Relaxed structures: Sn2GeSe6

Hydrostatic pressure was applied to Sn2GeSe6. The atoms and the lattice relaxed at each pressure.

Sn2GeSe6 (P-31m), at 3 GPa, relaxed in PBE+D3(BJ):
{"group": "P-31m", "cell": {"a": 6.468, "c": 5.645}, "sites": [["Ge", "1a", 0, 0, 0], ["Se", "6k", 0, 0.3208, 0.2764], ["Sn", "2c", "1/3", "2/3", 0]]}

Sn2GeSe6 (P-31m), at 4.5 GPa, relaxed in PBE+D3(BJ):
{"group": "P-31m", "cell": {"a": 6.455, "c": 5.497}, "sites": [["Ge", "1a", 0, 0, 0], ["Se", "6k", 0, 0.3219, 0.2837], ["Sn", "2c", "1/3", "2/3", 0]]}
